Relaxed structures: WMoO6

Biaxial strain was applied to WMoO6 in the (001) plane. Positive strain is tensile. Indices refer to the conventional cell of the ordered crystal (P21). The atoms and the rest of the lattice relaxed, so that the only stress is the imposed one.

WMoO6 (P21), relaxed in PBEsol:
{"group": "P2_1", "cell": {"a": 3.902, "b": 7.442, "c": 7.602, "beta": 90.08}, "sites": [["Mo", "2a", 0.067, 0.2361, 0.0308], ["O", "2a", 0, 0.0044, 0.4743], ["O", "2a", 0.0058, 0.9985, 0.0285], ["O", "2a", 0.0063, 0.2791, 0.258], ["O", "2a", 0.0081, 0.7261, 0.24], ["O", "2a", 0.4888, 0.2533, 0.5114], ["O", "2a", 0.4909, 0.7502, 0.9882], ["W", "2a", 0.0585, 0.7521, 0.4713]]}

WMoO6 (P21), +0.8% biaxial strain in the (001) plane, relaxed in PBEsol:
{"group": "P2_1", "cell": {"a": 3.934, "b": 7.502, "c": 7.572, "beta": 90.08}, "sites": [["Mo", "2a", 0.0704, 0.232, 0.0262], ["O", "2a", 0.0006, 0.0055, 0.4846], ["O", "2a", 0.0065, 0.7376, 0.2411], ["O", "2a", 0.0067, 0.2687, 0.2567], ["O", "2a", 0.0072, 0.9976, 0.0178], ["O", "2a", 0.4912, 0.2551, 0.51], ["O", "2a", 0.4918, 0.7471, 0.9896], ["W", "2a", 0.0609, 0.7563, 0.4753]]}

WMoO6 (P21), +1.6% biaxial strain in the (001) plane, relaxed in PBEsol:
{"group": "P2_1", "cell": {"a": 3.965, "b": 7.562, "c": 7.353, "beta": 90.0}, "sites": [["Mo", "2a", 0.0755, 0.7828, 0.0003], ["O", "2a", 0.0004, 0.2155, 0.2466], ["O", "2a", 0.0022, 0.7814, 0.251], ["O", "2a", 0.0059, 0.9883, 0.5328], ["O", "2a", 0.0107, 0.0096, 0.9657], ["O", "2a", 0.4908, 0.2651, 0.9999], ["O", "2a", 0.4915, 0.7347, 0.5003], ["W", "2a", 0.0655, 0.2225, 0.4987]]}

WMoO6 (P21), +2.4% biaxial strain in the (001) plane, relaxed in PBEsol:
{"group": "P2_1", "cell": {"a": 3.997, "b": 7.621, "c": 7.372, "beta": 90.0}, "sites": [["Mo", "2a", 0.0769, 0.2161, 0.0008], ["O", "2a", 0.0006, 0.2725, 0.2477], ["O", "2a", 0.0018, 0.2305, 0.75], ["O", "2a", 0.0064, 0.0123, 0.479], ["O", "2a", 0.0111, 0.9898, 0.022], ["O", "2a", 0.4932, 0.7331, 0.9997], ["O", "2a", 0.4942, 0.2669, 0.5001], ["W", "2a", 0.067, 0.779, 0.4999]]}

WMoO6 (P21), +2.4% biaxial strain in the (001) plane, other dimensions held, relaxed in PBEsol:
{"group": "P2_1", "cell": {"a": 3.997, "b": 7.621, "c": 7.597, "beta": 90.08}, "sites": [["Mo", "2a", 0.0708, 0.2254, 0.0204], ["O", "2a", 0.0039, 0.0064, 0.4992], ["O", "2a", 0.0044, 0.7526, 0.2444], ["O", "2a", 0.0068, 0.2507, 0.2539], ["O", "2a", 0.0084, 0.9963, 0.0013], ["O", "2a", 0.4988, 0.7424, 0.9927], ["O", "2a", 0.4989, 0.2583, 0.507], ["W", "2a", 0.0613, 0.768, 0.4801]]}
